Crystal record: Tl9Sb2AsS9 (P3m1)

This crystal was modelled from Tl3AsS3 (R3m) by replacing 66.7% of the As by Sb in an ordered pattern.

How was it computed?
The geometry is from PBE (VASP, 450 eV cutoff) under symmetry constraints. Single-point runs followed with the hybrid HSE06@PBE (GPAW). Values from the machine-learned potential MACE-MPA-0 follow a separate relaxation.

Computing times, on virtual CPUs of a shared server
Method | k-points | One run
PBE (VASP) | 3×3×3 | not given
HSE06@PBE (GPAW) | 2×2×2 | 3.6 min on 8 CPUs
MACE-MPA-0 | n/a | under 1 s on 1 CPU
One run is the wall time to compute the 21-atom cell from scratch, at fixed geometry with those k-points, plus any analysis of its bands, orbitals and charges, which differs between methods.

Spin-orbit coupling is left out of the properties listed below, though the crystal holds Tl. The formation energy's elemental references include the S8 molecule.

What does the calculation predict?
Property | PBE | HSE06@PBE | MACE-MPA-0
Band gap (eV) | 1.52 | 2.09 | n/a
Formation energy (eV/atom) | −0.329 | n/a | −0.336
Volume per atom (Å³) | 30.08 | n/a | 30.05
Bulk modulus (GPa) | n/a | n/a | 12

In PBE the gap is nearly direct in this ordered cell; the valence edge is mainly S p; the conduction edge is mainly Tl p and S p.

What is known of its stability?
At 0 K, MACE-MPA-0 finds no imaginary vibration in a supercell of 42 atoms.

Where are the atoms?
{"space_group": "P3m1 (No. 156)", "abc_angstrom": [9.83, 9.83, 7.549], "angles": [90, 90, 120], "sites": [["S", "3d", 0.242, 0.121, 0.2864], ["S", "3d", 0.5385, 0.077, 0.9604], ["S", "3d", 0.2055, 0.4109, 0.6305], ["As", "1a", 0, 0, 0.4183], ["Sb", "1c", 0.6667, 0.3333, 0.1121], ["Sb", "1b", 0.3333, 0.6667, 0.7845], ["Tl", "3d", 0.202, 0.404, 0.2231], ["Tl", "3d", 0.261, 0.1305, 0.8794], ["Tl", "3d", 0.5338, 0.0677, 0.557]]}